Trigonal K2Mn2Sn2O7 from first principles

The starting structure is that of K2Mg2Si2O7 (P-31m), with Mg replaced by Mn, and Si replaced by Sn.

Method
VASP relaxed the atoms and the lattice in PBE+U, with PBE PAW potentials (O, K_sv, Mn_pv, Sn_d), a 520 eV cutoff, Gaussian smearing of 0.05 eV, U = 3.9 eV on Mn d and 5×5×2 k-points along the computed cell's own vectors. r2SCAN was run once at that geometry, with no U, from the same starting spins. The spins are collinear and spin–orbit coupling is left out, so no moment has an orbital part. An atom's moment is the part within a sphere round it, so the atoms' moments needn't add up to the cell's. In a test, such moments on V to Ni lay typically 0.2 to 0.4 μB from measured ordered moments. In a test, a search of spin orders like the one below ended with antiparallel spins for three in four known antiferromagnets, and with parallel ones for seven in eight ferromagnets.

Computing times, on virtual CPUs of a shared server
Method | k-points | Work | Runs | Total CPU time
PBE+U (VASP) | 5×5×2 | 1 cell of 26 atoms, relaxed | 8 | 3.3 h
r2SCAN (VASP) | 5×5×2 | 1 cell of 26 atoms, fixed geometry | 1 | 73 min
A total includes any relaxation, mostly from another method's geometry, and further runs for band edges, spin states, other properties or references, whose cells and meshes can differ.

The PBE+U formation energy is against the pure elements, each relaxed by the same method but with no U on Mn. It includes the fitted corrections of Wang et al. (2021) that the Materials Project uses: −0.687 eV for each O and −1.668 eV for each Mn. In a test on known compounds, such values lay typically 0.05 eV per atom from measured enthalpies, and over 0.18 in one case of ten. It doesn't show whether the crystal is stable against other compounds.

Structure
The crystal is trigonal (P-31m). Its 26-atom cell in JSON:
{"lattice_angstrom": [[5.6237, 0.0, 0.0], [-2.8118, 4.8703, 0.0], [0.0, 0.0, 14.4904]], "species": ["O", "O", "O", "O", "O", "O", "O", "O", "O", "O", "O", "O", "O", "O", "K", "K", "K", "K", "Mn", "Mn", "Mn", "Mn", "Sn", "Sn", "Sn", "Sn"], "fractional": [[0.0, 0.0, 0.25], [0.6528, 0.0, 0.0882], [0.3472, 0.3472, 0.0882], [0.0, 0.6528, 0.0882], [0.3472, 0.0, 0.4118], [0.6528, 0.6528, 0.4118], [0.0, 0.3472, 0.4118], [0.0, 0.0, 0.75], [0.6528, 0.0, 0.5882], [0.3472, 0.3472, 0.5882], [0.0, 0.6528, 0.5882], [0.3472, 0.0, 0.9118], [0.6528, 0.6528, 0.9118], [0.0, 0.3472, 0.9118], [0.3333, 0.6667, 0.25], [0.6667, 0.3333, 0.25], [0.3333, 0.6667, 0.75], [0.6667, 0.3333, 0.75], [0.6667, 0.3333, 0.0], [0.3333, 0.6667, 0.0], [0.6667, 0.3333, 0.5], [0.3333, 0.6667, 0.5], [0.0, 0.0, 0.3877], [0.0, 0.0, 0.1123], [0.0, 0.0, 0.8877], [0.0, 0.0, 0.6123]]}

Spin moments in μB, in the same order of atoms:
PBE+U: 0.00 0.00 0.00 0.00 0.00 0.00 0.00 0.00 0.00 0.00 0.00 0.00 0.00 0.00 0.00 0.00 0.00 0.00 4.61 −4.61 −4.61 4.61 0.00 0.00 0.00 0.00
r2SCAN: 0.00 0.00 0.00 0.00 0.00 0.00 0.00 0.00 0.00 0.00 0.00 0.00 0.00 0.00 0.00 0.00 0.00 0.00 4.52 −4.52 −4.52 4.52 0.00 0.00 0.00 0.00

Results
Net spin moment of the 26-atom cell: PBE+U gives 0.00 μB, r2SCAN gives 0.00 μB
Formation energy: PBE+U gives −1.941 eV/atom
Volume: PBE+U gives 15.26 Å³ per atom

In PBE+U the state given has antiparallel spins that cancel, and a gap at the computed k-points. Its spins started with sizes of 5 μB on Mn. The cell was doubled to hold this order. The crystal was first relaxed from a start with parallel spins, and two other patterns of signs were then tried at that geometry. The lower lay 19 meV per atom of Mn below the first state, so it was relaxed in its turn and is the one given. The first had parallel spins, with a net moment of 20.00 μB for this cell. An order that wasn't tried may lie lower. The relaxation kept the symmetry of the atoms and their starting spins. Any distortions of under 0.02 Å were then averaged out.